Relaxed structures from a DFT study of Re on Si's site in SiO2 (P3221)

They can include metastable forms and reference structures, such as a clean host or a free molecule. Learned potentials proposed many of the starting structures, and made any amorphous part.

A periodic cell (O108ReSi53, charge -1, atomic moments summing to 1.9 μB), relaxed in r2SCAN:
162
Lattice="7.3794 -4.2605 -10.8317 0 8.521 -10.8317 7.3794 4.2605 10.8317" pbc="T T T"
O 8.182 5.095 -16.96
O 5.654 3.608 -16.847
Si 6.219 2.246 -16.204
Si 8.52 6.43 -16.116
O 10.071 6.608 -15.672
O 7.693 2.44 -15.596
O 7.67 6.278 -14.743
Si 8.752 2.031 -14.452
Si 11.109 6.234 -14.495
Si 6.137 6.375 -14.284
O 8.315 0.628 -13.769
O 10.659 4.879 -13.75
O 5.615 4.981 -13.676
O 11.13 7.439 -13.405
O 8.737 3.153 -13.281
O 6.086 7.524 -13.147
Si 7.356 0.001 -12.623
Si 9.687 4.272 -12.617
Si 4.711 4.277 -12.538
O 6.395 1.131 -11.979
O 8.762 5.425 -11.981
O 3.748 5.348 -11.824
O 8.286 -0.629 -11.455
O 12.972 7.818 -11.529
O 3.278 7.9 -11.478
O 8.118 7.917 -11.462
O 5.709 3.623 -11.449
O 10.59 3.634 -11.437
Si 6.25 2.245 -10.819
Si 8.67 6.541 -10.823
Si 3.719 6.546 -10.723
O 10.128 6.788 -10.176
O 7.691 2.498 -10.145
O 5.208 6.738 -10.136
O 5.215 1.738 -9.684
O 10.149 1.718 -9.666
O 7.679 6.012 -9.666
O 12.585 6.003 -9.673
O 7.694 -2.451 -9.632
O 2.69 6.15 -9.553
Si 1.153 6.384 -9.078
Si 6.218 -2.263 -9.03
Si 3.768 2.003 -9.021
Si 8.7 1.972 -8.999
Si 6.232 6.252 -8.992
Si 11.135 6.267 -9.02
O 3.582 8.865 -8.478
O 10.62 4.877 -8.384
O 8.22 9.124 -8.352
O 13.037 9.157 -8.38
O 8.172 0.598 -8.343
O 5.732 4.861 -8.348
O 0.88 7.689 -8.197
O 6.223 -1.112 -7.894
O 3.836 3.129 -7.863
O 11.205 7.379 -7.852
O 8.774 3.099 -7.843
O 6.357 7.358 -7.83
Si 7.21 -0.039 -7.207
Si 9.707 4.248 -7.209
Si 4.756 4.28 -7.197
Si 7.269 8.512 -7.188
Si 12.147 8.517 -7.196
Re 2.27 8.507 -7.059
O 11.195 1.092 -6.553
O 3.841 5.447 -6.575
O 8.789 5.402 -6.559
O 6.364 9.687 -6.574
O 6.302 1.122 -6.548
O 13.606 5.36 -6.509
O 11.216 9.664 -6.538
O 8.11 -0.736 -6.07
O 10.64 3.613 -6.053
O 0.807 3.665 -6.065
O 3.27 -0.607 -6.015
O 5.67 3.622 -6.034
O 8.176 7.886 -5.996
O 3.82 8.132 -5.944
Si 3.767 -2.002 -5.375
Si 11.143 2.226 -5.4
Si 1.332 2.292 -5.406
Si 6.216 2.251 -5.398
Si 8.747 6.508 -5.382
Si 3.909 6.61 -5.429
O 7.676 2.514 -4.762
O 5.397 6.51 -4.799
O 10.22 6.771 -4.778
O 5.218 -1.745 -4.72
O 2.772 2.548 -4.72
O 12.591 2.488 -4.74
O 2.841 6.191 -4.269
O 5.214 10.299 -4.258
O 5.222 1.741 -4.229
O 10.124 1.74 -4.239
O 7.841 5.948 -4.163
O 12.641 6.035 -4.15
O 10.136 10.272 -4.218
Si 3.775 2.005 -3.569
Si 8.667 1.992 -3.596
Si 13.632 2.009 -3.597
Si 6.345 6.119 -3.581
Si 11.164 6.274 -3.561
Si 8.675 10.507 -3.571
O 3.216 0.624 -2.958
O 8.105 0.62 -2.964
O 13.096 0.643 -2.934
O 5.837 4.75 -2.901
O 10.612 4.893 -2.935
O 8.136 9.129 -2.929
O 13.777 3.144 -2.456
O 6.322 7.272 -2.453
O 3.893 3.09 -2.374
O 8.754 3.109 -2.431
O 11.184 7.391 -2.394
O 8.754 11.627 -2.415
Si 12.087 -0.006 -1.852
Si 2.31 -0.009 -1.777
Si 7.173 0.063 -1.763
Si 9.676 4.259 -1.781
Si 7.175 8.47 -1.804
Si 4.825 4.248 -1.746
O 11.165 1.139 -1.182
O 3.881 5.434 -1.19
O 6.114 9.549 -1.238
O 1.37 1.122 -1.12
O 6.344 1.287 -1.139
O 8.732 5.393 -1.132
O 10.61 3.635 -0.618
O 8.098 7.887 -0.608
O 5.725 3.729 -0.51
Si 6.142 10.691 -0.09
Si 11.155 2.247 -0.002
Si 3.77 6.516 0.01
Si 8.658 6.516 0.029
Si 1.369 2.234 0.058
Si 6.302 2.344 0.077
O 7.662 10.828 0.389
O 12.637 2.467 0.583
O 2.834 2.366 0.708
O 7.789 2.543 0.671
O 5.219 6.774 0.669
O 10.124 6.759 0.66
O 5.361 1.807 1.246
O 10.207 1.751 1.211
O 7.673 5.998 1.2
Si 6.211 6.253 1.837
Si 3.862 1.84 1.867
Si 8.746 1.992 1.851
O 5.661 4.873 2.459
O 10.646 4.875 2.462
O 8.092 9.252 2.478
O 3.865 3.011 3.011
O 8.8 3.102 3.024
O 6.305 7.373 2.996
Si 4.751 4.206 3.62
Si 9.725 4.266 3.642
Si 7.215 8.552 3.629
O 8.806 5.429 4.267
O 5.729 3.654 4.786
Si 6.237 2.265 5.427
O 7.683 2.505 6.1
O 7.691 6.013 6.558

A periodic cell (O108ReSi53, charge -3, atomic moments summing to 3.5 μB), relaxed in r2SCAN:
162
Lattice="7.3794 -4.2605 -10.8317 0 8.521 -10.8317 7.3794 4.2605 10.8317" pbc="T T T"
O 7.464 3.118 -17.588
Si 6.416 2.458 -16.46
O 7.562 2.51 -15.258
O 7.678 6.046 -15.186
Si 6.244 6.263 -14.521
Si 11.067 6.282 -14.484
Si 8.695 1.93 -14.34
O 5.806 4.882 -13.83
O 10.584 4.925 -13.763
O 8.225 0.515 -13.694
O 6.299 7.416 -13.371
O 11.175 7.412 -13.312
O 8.888 2.988 -13.114
Si 4.845 4.241 -12.71
Si 7.231 -0.054 -12.577
Si 9.726 4.242 -12.588
O 3.92 5.411 -12.113
O 6.287 1.091 -11.936
O 8.728 5.342 -11.946
O 5.755 3.633 -11.51
O 3.276 7.852 -11.496
O 8.118 7.864 -11.495
O 13.082 7.877 -11.511
O 8.144 -0.67 -11.398
O 10.727 3.708 -11.424
Si 3.766 6.44 -10.871
Si 6.242 2.261 -10.827
Si 8.669 6.503 -10.829
Si 8.69 -2.042 -10.746
O 7.704 2.483 -10.188
O 5.223 6.69 -10.203
O 10.141 6.777 -10.236
O 2.74 5.788 -9.84
O 10.178 1.806 -9.652
O 12.608 6.069 -9.672
O 7.636 -2.504 -9.627
O 5.23 1.837 -9.638
O 7.69 6.034 -9.632
Si 8.714 2.025 -9.014
Si 3.774 2.08 -8.991
Si 1.377 6.336 -9.038
Si 6.216 6.277 -9.006
Si 11.15 6.326 -9.048
Si 6.222 -2.208 -8.936
O 10.621 4.947 -8.396
O 3.347 8.971 -8.435
O 8.189 9.188 -8.367
O 8.213 0.664 -8.321
O 5.73 4.916 -8.294
O 13.023 9.236 -8.274
O 8.752 3.187 -7.893
O 6.302 7.44 -7.895
O 11.145 7.481 -7.931
O 6.277 -1.016 -7.841
O 3.824 3.198 -7.831
Re 1.723 8.123 -7.505
Si 7.22 0.106 -7.165
Si 9.698 4.316 -7.237
Si 4.714 4.369 -7.153
Si 7.227 8.565 -7.222
Si 12.038 8.596 -7.161
O 8.633 -2.686 -6.886
O 11.048 9.796 -6.667
O 11.214 1.156 -6.629
O 6.257 1.307 -6.643
O 8.751 5.437 -6.578
O 3.792 5.532 -6.571
O 6.313 9.722 -6.587
O 13.539 5.322 -6.548
O 0.793 3.716 -6.075
O 10.626 3.656 -6.096
O 3.175 -0.533 -5.993
O 5.606 3.735 -5.951
O 8.138 7.927 -6.048
O 8.056 -0.382 -5.876
O 12.689 7.987 -5.845
O 3.024 8.014 -5.748
Si 8.648 -1.892 -5.54
Si 11.14 2.271 -5.46
Si 3.692 -1.96 -5.424
Si 1.277 2.337 -5.433
Si 6.168 2.332 -5.397
Si 8.671 6.546 -5.399
Si 3.634 6.629 -5.35
O 5.16 -1.772 -4.795
O 10.085 -1.686 -4.79
O 2.741 2.512 -4.774
O 12.577 2.493 -4.771
O 7.621 2.554 -4.732
O 5.157 6.762 -4.743
O 10.106 6.783 -4.745
O 12.659 6.025 -4.409
O 5.181 1.746 -4.253
O 10.106 1.785 -4.316
O 7.635 6.018 -4.277
O 5.163 10.296 -4.269
O 10.086 10.289 -4.258
O 2.745 5.872 -4.193
Si 11.271 6.262 -3.726
Si 3.723 2 -3.601
Si 8.677 2.04 -3.62
Si 13.588 2.009 -3.612
Si 6.174 6.244 -3.629
Si 8.641 10.516 -3.587
O 3.186 0.626 -2.955
O 13.083 0.605 -2.996
O 5.692 4.847 -2.972
O 10.699 4.891 -3.027
O 8.114 9.126 -2.964
O 8.194 0.67 -2.929
O 8.804 3.167 -2.47
O 11.299 7.355 -2.507
O 3.811 3.108 -2.426
O 13.65 3.082 -2.404
O 6.274 7.328 -2.43
O 8.729 11.623 -2.419
Si 9.77 4.308 -1.856
Si 2.296 -0.026 -1.764
Si 7.217 0.007 -1.83
Si 12.147 -0.008 -1.825
Si 4.75 4.261 -1.801
Si 7.178 8.498 -1.798
O 6.29 1.151 -1.171
O 11.258 1.166 -1.159
O 8.839 5.446 -1.189
O 6.198 9.621 -1.191
O 1.366 1.099 -1.089
O 3.844 5.425 -1.147
O 10.681 3.672 -0.676
O 5.697 3.645 -0.647
O 8.126 7.897 -0.637
Si 6.21 2.262 0.009
Si 11.182 2.295 -0.002
Si 3.814 6.549 0.016
Si 8.712 6.539 -0.005
Si 6.247 10.758 -0.026
O 7.735 10.917 0.497
O 7.684 2.515 0.627
O 5.284 6.735 0.643
O 2.768 2.467 0.702
O 12.604 2.54 0.7
O 10.158 6.804 0.656
O 10.137 1.806 1.13
O 7.726 5.972 1.147
O 5.242 1.765 1.174
Si 8.693 2.043 1.797
Si 6.279 6.237 1.82
Si 3.759 1.862 1.869
O 5.733 4.851 2.441
O 8.114 9.175 2.395
O 10.641 4.953 2.492
O 8.767 3.182 2.943
O 3.878 3.066 2.977
O 6.348 7.342 2.977
Si 4.766 4.241 3.589
Si 9.671 4.331 3.625
Si 7.201 8.598 3.588
O 8.711 5.469 4.233
O 5.696 3.688 4.797
Si 6.183 2.288 5.428
O 7.629 2.526 6.105
O 7.667 6.068 6.568

A periodic cell (O108ReSi53, charge -2, atomic moments summing to 2.7 μB), relaxed in r2SCAN:
162
Lattice="7.3794 -4.2605 -10.8317 0 8.521 -10.8317 7.3794 4.2605 10.8317" pbc="T T T"
O 7.46 3.215 -17.632
O 8.661 5.765 -17.62
Si 6.37 2.45 -16.451
O 7.6 2.526 -15.355
O 7.711 6.082 -15.128
Si 6.253 6.275 -14.497
Si 11.121 6.282 -14.463
Si 8.697 1.952 -14.377
O 5.81 4.884 -13.826
O 10.614 4.894 -13.812
O 8.249 0.534 -13.733
O 6.284 7.42 -13.343
O 11.23 7.379 -13.269
O 8.872 3.017 -13.163
Si 4.847 4.248 -12.703
Si 7.242 -0.035 -12.615
Si 9.737 4.25 -12.62
O 3.911 5.413 -12.103
O 6.313 1.134 -12.003
O 8.752 5.371 -12.003
O 5.747 3.647 -11.494
O 3.264 7.862 -11.501
O 8.143 7.878 -11.5
O 13.134 7.904 -11.47
O 8.117 -0.654 -11.408
O 10.717 3.707 -11.446
Si 6.258 2.262 -10.85
Si 3.79 6.466 -10.88
Si 8.693 6.506 -10.857
Si 8.685 -2.025 -10.772
O 10.165 6.751 -10.255
O 7.717 2.49 -10.203
O 5.25 6.726 -10.229
O 2.79 5.834 -9.8
O 5.259 1.772 -9.674
O 10.187 1.808 -9.661
O 7.709 6.019 -9.671
O 7.655 -2.548 -9.642
O 12.631 6.08 -9.638
Si 6.232 -2.232 -8.96
Si 3.802 2.01 -9.027
Si 8.721 2.023 -9.027
Si 1.446 6.303 -8.968
Si 6.238 6.26 -9.044
Si 11.154 6.315 -9.048
O 3.208 8.997 -8.493
O 8.215 0.655 -8.351
O 5.732 4.878 -8.384
O 10.639 4.935 -8.386
O 8.184 9.164 -8.375
O 13.027 9.21 -8.296
O 3.874 3.116 -7.855
O 8.767 3.168 -7.89
O 6.321 7.384 -7.89
O 11.117 7.482 -7.94
O 6.326 -1.067 -7.843
Re 1.738 8.109 -7.358
Si 7.248 0.079 -7.185
Si 4.783 4.286 -7.216
Si 9.713 4.296 -7.23
Si 7.235 8.53 -7.228
Si 12.015 8.598 -7.187
O 11.059 9.804 -6.669
O 11.231 1.136 -6.634
O 6.265 1.246 -6.637
O 3.838 5.409 -6.587
O 8.764 5.415 -6.567
O 13.595 5.358 -6.585
O 6.303 9.676 -6.588
O 10.643 3.634 -6.09
O 3.21 7.911 -6.064
O 8.159 7.912 -6.054
O 3.209 -0.525 -6.001
O 0.782 3.694 -6.044
O 5.711 3.704 -6.024
O 8.118 -0.396 -5.911
O 12.685 7.972 -5.883
Si 8.679 -1.878 -5.485
Si 11.167 2.246 -5.461
Si 3.725 -1.948 -5.425
Si 1.301 2.311 -5.429
Si 6.222 2.304 -5.416
Si 3.723 6.54 -5.428
Si 8.693 6.535 -5.4
O 5.202 -1.776 -4.809
O 10.133 -1.69 -4.773
O 2.769 2.511 -4.786
O 7.682 2.517 -4.77
O 12.616 2.464 -4.793
O 5.187 6.767 -4.757
O 10.134 6.769 -4.755
O 12.679 6.025 -4.408
O 10.152 1.748 -4.304
O 5.223 1.779 -4.255
O 2.746 5.965 -4.264
O 7.66 6.032 -4.262
O 5.209 10.296 -4.262
O 10.13 10.312 -4.246
Si 11.28 6.255 -3.718
Si 3.759 2.012 -3.612
Si 8.712 2.009 -3.632
Si 13.617 1.991 -3.62
Si 6.204 6.273 -3.614
Si 8.671 10.533 -3.604
O 3.233 0.633 -2.963
O 8.193 0.646 -2.95
O 13.106 0.602 -2.977
O 5.709 4.883 -2.956
O 10.725 4.88 -3.027
O 8.151 9.149 -2.965
O 8.827 3.145 -2.489
O 11.317 7.352 -2.509
O 3.826 3.131 -2.446
O 13.672 3.095 -2.441
O 6.288 7.388 -2.441
O 8.733 11.658 -2.449
Si 9.782 4.29 -1.866
Si 2.313 -0.004 -1.789
Si 7.223 0.012 -1.827
Si 12.186 -0.014 -1.795
Si 4.763 4.272 -1.798
Si 7.231 8.524 -1.789
O 6.302 1.161 -1.174
O 3.846 5.435 -1.161
O 8.838 5.423 -1.209
O 1.388 1.135 -1.129
O 11.268 1.146 -1.146
O 6.314 9.664 -1.118
O 10.687 3.659 -0.679
O 8.182 7.886 -0.654
O 5.689 3.644 -0.635
Si 6.198 2.256 0.017
Si 11.18 2.283 0.001
Si 8.734 6.515 -0.021
Si 3.817 6.556 0.005
Si 6.298 10.799 0.045
O 5.287 6.747 0.633
O 10.186 6.762 0.633
O 2.757 2.518 0.677
O 7.662 2.511 0.655
O 12.61 2.533 0.694
O 7.756 11.022 0.661
O 10.133 1.802 1.134
O 7.733 5.974 1.131
O 5.204 1.732 1.156
Si 3.721 1.874 1.841
Si 8.687 2.029 1.806
Si 6.285 6.235 1.802
O 5.733 4.85 2.421
O 8.188 9.15 2.44
O 10.647 4.892 2.451
O 3.871 3.052 2.969
O 8.765 3.154 2.968
O 6.36 7.344 2.961
Si 4.775 4.223 3.571
Si 9.687 4.308 3.615
Si 7.226 8.567 3.597
O 8.742 5.465 4.217
O 5.717 3.659 4.765
Si 6.213 2.269 5.408
O 7.67 2.506 6.06
O 7.702 6.03 6.574

A periodic cell (O108ReSi53, atomic moments summing to 1 μB), relaxed in r2SCAN:
162
Lattice="7.3794 -4.2605 -10.8317 0 8.521 -10.8317 7.3794 4.2605 10.8317" pbc="T T T"
O 8.366 5.151 -17.064
O 5.701 3.634 -16.878
Si 6.243 2.262 -16.236
O 7.733 2.46 -15.648
O 7.685 6.213 -14.842
Si 8.715 1.993 -14.452
Si 11.131 6.233 -14.491
Si 6.165 6.339 -14.337
O 8.19 0.613 -13.804
O 10.622 4.868 -13.802
O 5.656 4.936 -13.737
O 11.171 7.391 -13.36
O 8.739 3.12 -13.292
O 6.157 7.471 -13.182
Si 7.246 0 -12.641
Si 4.735 4.273 -12.586
Si 9.677 4.261 -12.642
O 6.306 1.143 -11.996
O 8.747 5.409 -11.999
O 3.784 5.386 -11.91
O 8.189 -0.611 -11.476
O 5.701 3.644 -11.454
O 10.608 3.64 -11.475
O 13.042 7.85 -11.538
O 3.233 7.909 -11.48
O 8.152 7.915 -11.478
Si 6.236 2.26 -10.828
Si 8.684 6.531 -10.84
Si 3.747 6.55 -10.786
O 7.7 2.491 -10.196
O 5.221 6.776 -10.175
O 10.147 6.767 -10.202
O 10.159 1.738 -9.685
O 5.234 1.77 -9.656
O 7.687 6.022 -9.675
O 12.606 6.003 -9.703
O 7.735 -2.453 -9.627
O 2.746 6.116 -9.587
Si 1.208 6.302 -9.124
Si 6.244 -2.257 -9.041
Si 3.771 2.019 -9.023
Si 8.702 1.984 -9.034
Si 6.234 6.266 -9.025
Si 11.156 6.26 -9.043
O 3.502 9.009 -8.605
O 8.174 0.607 -8.383
O 5.705 4.886 -8.382
O 10.641 4.87 -8.407
O 8.195 9.144 -8.397
O 13.084 9.152 -8.397
O 0.981 7.634 -8.211
O 6.25 -1.116 -7.895
O 3.823 3.144 -7.86
O 8.772 3.108 -7.873
O 6.327 7.376 -7.856
O 11.238 7.377 -7.878
Si 7.224 -0.016 -7.232
Si 4.763 4.285 -7.216
Si 9.711 4.255 -7.239
Re 2.339 8.523 -7.227
Si 7.266 8.523 -7.224
Si 12.169 8.523 -7.223
O 6.315 1.139 -6.569
O 11.204 1.125 -6.595
O 8.792 5.415 -6.601
O 13.63 5.383 -6.551
O 3.848 5.457 -6.576
O 6.325 9.667 -6.593
O 11.236 9.668 -6.57
O 8.148 -0.701 -6.099
O 5.693 3.645 -6.056
O 10.636 3.632 -6.07
O 0.791 3.655 -6.057
O 3.263 -0.606 -6.044
O 8.194 7.903 -6.05
O 3.499 8.039 -5.843
Si 3.777 -1.995 -5.406
Si 11.152 2.246 -5.429
Si 1.323 2.277 -5.412
Si 6.231 2.265 -5.415
Si 3.865 6.523 -5.357
Si 8.753 6.523 -5.427
Si 8.588 -2.04 -5.317
O 10.124 -1.848 -4.851
O 2.78 2.523 -4.762
O 7.691 2.512 -4.776
O 12.614 2.49 -4.792
O 5.357 6.649 -4.785
O 10.219 6.77 -4.799
O 5.228 -1.74 -4.745
O 10.149 1.747 -4.262
O 5.225 10.272 -4.273
O 5.233 1.756 -4.248
O 2.82 6.038 -4.225
O 7.807 5.977 -4.231
O 12.661 6.054 -4.189
O 10.147 10.281 -4.247
Si 3.778 2.002 -3.599
Si 8.692 1.995 -3.615
Si 13.616 1.999 -3.62
Si 6.337 6.168 -3.607
Si 11.179 6.273 -3.594
Si 8.682 10.52 -3.616
O 3.229 0.626 -2.967
O 8.148 0.61 -2.987
O 13.082 0.613 -2.994
O 5.776 4.792 -2.992
O 10.645 4.884 -2.972
O 8.142 9.137 -2.983
O 13.687 3.117 -2.454
O 8.74 11.641 -2.457
O 3.872 3.104 -2.416
O 8.776 3.113 -2.45
O 6.35 7.278 -2.443
O 11.199 7.385 -2.42
Si 12.12 -0.012 -1.857
Si 2.293 0.002 -1.807
Si 7.213 0.039 -1.794
Si 4.813 4.263 -1.808
Si 9.71 4.262 -1.807
Si 7.21 8.491 -1.831
O 6.156 9.576 -1.266
O 1.355 1.141 -1.153
O 11.203 1.138 -1.195
O 6.353 1.248 -1.176
O 3.874 5.424 -1.199
O 8.777 5.411 -1.166
O 10.643 3.637 -0.643
O 5.775 3.733 -0.623
O 8.154 7.92 -0.645
Si 6.168 10.704 -0.108
Si 11.181 2.249 -0.02
Si 1.335 2.269 0.004
Si 6.339 2.357 -0.011
Si 3.778 6.524 -0.014
Si 8.694 6.536 -0.008
O 7.688 10.825 0.397
O 2.821 2.484 0.605
O 7.81 2.549 0.614
O 12.662 2.471 0.576
O 5.232 6.773 0.636
O 10.151 6.781 0.64
O 10.22 1.752 1.185
O 5.359 1.875 1.167
O 7.692 6.027 1.155
Si 3.866 2.004 1.738
Si 8.754 2.002 1.81
Si 6.233 6.265 1.799
O 5.699 4.881 2.438
O 10.634 4.896 2.451
O 8.153 9.223 2.491
O 3.847 3.074 2.952
O 8.792 3.111 2.984
O 6.314 7.387 2.957
Si 4.764 4.243 3.594
Si 9.711 4.271 3.621
Si 7.223 8.541 3.621
O 8.773 5.417 4.257
O 5.7 3.638 4.763
Si 6.233 2.259 5.405
O 7.69 2.508 6.046
O 7.701 6.027 6.582

A periodic cell (O108ReSi53, charge +2, atomic moments summing to 0.9 μB), relaxed in r2SCAN:
162
Lattice="7.3794 -4.2605 -10.8317 0 8.521 -10.8317 7.3794 4.2605 10.8317" pbc="T T T"
O 8.547 5.319 -17.145
O 5.751 3.648 -16.897
Si 6.244 2.259 -16.247
O 7.753 2.49 -15.675
O 7.687 6.163 -14.908
Si 8.675 1.993 -14.431
Si 11.169 6.244 -14.439
Si 6.163 6.318 -14.353
O 8.145 0.613 -13.808
O 5.689 4.901 -13.768
O 10.595 4.863 -13.844
O 8.729 3.128 -13.291
O 11.191 7.376 -13.298
O 6.206 7.437 -13.196
Si 7.202 -0.001 -12.637
Si 4.752 4.255 -12.617
Si 9.676 4.267 -12.643
O 6.28 1.154 -12
O 3.812 5.407 -11.979
O 8.76 5.427 -12.009
O 8.143 -0.615 -11.466
O 10.625 3.649 -11.495
O 5.689 3.654 -11.451
O 8.172 7.924 -11.475
O 13.067 7.88 -11.507
O 3.213 7.918 -11.433
Si 8.675 -1.994 -10.844
Si 6.226 2.267 -10.827
Si 3.791 6.539 -10.838
Si 8.704 6.541 -10.837
O 7.697 2.505 -10.213
O 5.232 6.787 -10.176
O 10.168 6.769 -10.201
O 10.156 1.748 -9.695
O 7.704 6.034 -9.671
O 12.622 6.004 -9.684
O 7.753 -2.491 -9.599
O 5.24 1.764 -9.649
O 2.794 6.05 -9.625
Si 1.258 6.105 -9.207
Si 8.7 2.005 -9.05
Si 6.245 -2.258 -9.027
Si 3.77 1.996 -9.027
Si 6.252 6.268 -9.026
Si 11.161 6.254 -9.034
O 3.4 9.115 -8.48
O 8.166 0.618 -8.408
O 5.704 4.89 -8.391
O 10.642 4.867 -8.404
O 8.184 9.14 -8.395
O 13.131 9.134 -8.377
O 1.168 7.468 -8.135
O 6.295 -1.14 -7.859
O 3.822 3.128 -7.866
O 8.766 3.111 -7.876
O 6.3 7.385 -7.855
O 11.251 7.37 -7.867
Si 7.207 0.039 -7.252
Si 4.777 4.253 -7.238
Si 9.703 4.258 -7.239
Re 2.273 8.523 -7.223
Si 7.261 8.521 -7.222
Si 12.172 8.521 -7.221
O 11.202 1.135 -6.578
O 6.29 1.175 -6.587
O 3.83 5.431 -6.598
O 8.776 5.417 -6.611
O 13.675 5.403 -6.586
O 6.299 9.657 -6.59
O 11.25 9.672 -6.576
O 8.165 -0.594 -6.086
O 10.629 3.645 -6.064
O 3.262 -0.606 -6.04
O 0.785 3.643 -6.034
O 5.684 3.666 -6.039
O 3.396 7.927 -5.961
O 8.182 7.902 -6.047
Si 3.78 -1.993 -5.409
Si 1.32 2.256 -5.394
Si 6.227 2.28 -5.404
Si 11.15 2.266 -5.416
Si 8.746 6.519 -5.432
Si 3.868 6.393 -5.322
Si 8.636 -1.842 -5.237
O 10.172 -1.788 -4.819
O 5.241 -1.743 -4.758
O 7.691 2.511 -4.775
O 12.619 2.497 -4.794
O 5.321 6.691 -4.766
O 10.214 6.756 -4.809
O 2.777 2.513 -4.75
O 10.151 1.753 -4.254
O 5.231 10.255 -4.269
O 5.234 1.759 -4.242
O 2.787 6.03 -4.215
O 7.782 5.983 -4.244
O 12.663 6.04 -4.215
O 10.166 10.272 -4.243
Si 3.779 1.993 -3.59
Si 8.692 2.001 -3.611
Si 13.606 1.992 -3.617
Si 6.334 6.185 -3.59
Si 11.176 6.254 -3.609
Si 8.703 10.501 -3.607
O 8.157 0.595 -3.005
O 13.07 0.605 -2.994
O 5.749 4.81 -2.996
O 10.644 4.869 -2.978
O 8.171 9.118 -2.968
O 3.245 0.612 -2.949
O 3.861 3.099 -2.41
O 8.768 3.106 -2.434
O 13.659 3.105 -2.443
O 6.345 7.298 -2.433
O 11.208 7.373 -2.441
O 8.758 11.617 -2.437
Si 2.295 -0.006 -1.802
Si 7.233 0.03 -1.797
Si 12.132 0.006 -1.827
Si 4.8 4.26 -1.806
Si 9.709 4.261 -1.806
Si 7.231 8.492 -1.815
O 1.349 1.133 -1.154
O 11.21 1.15 -1.172
O 6.347 1.223 -1.18
O 3.862 5.423 -1.201
O 8.769 5.417 -1.179
O 6.204 9.606 -1.249
O 5.748 3.71 -0.615
O 10.641 3.651 -0.632
O 8.153 7.926 -0.607
Si 6.163 10.724 -0.091
Si 6.335 2.336 -0.022
Si 11.177 2.267 -0.003
Si 3.779 6.529 -0.021
Si 8.692 6.521 -0.001
O 7.688 10.878 0.463
O 2.787 2.487 0.604
O 7.783 2.537 0.631
O 12.664 2.481 0.603
O 5.235 6.764 0.63
O 10.15 6.77 0.642
O 5.321 1.829 1.154
O 10.216 1.764 1.198
O 7.692 6.01 1.164
Si 3.869 2.127 1.71
Si 8.747 2.001 1.821
Si 6.227 6.243 1.792
O 5.686 4.857 2.429
O 10.631 4.877 2.452
O 8.17 9.118 2.477
O 3.829 3.094 2.983
O 8.776 3.105 2.998
O 6.29 7.351 2.973
Si 4.777 4.27 3.625
Si 9.703 4.264 3.626
Si 7.209 8.484 3.64
O 8.766 5.412 4.263
O 5.702 3.63 4.778
Si 6.25 2.252 5.413
O 7.703 2.486 6.058
O 7.697 6.015 6.6
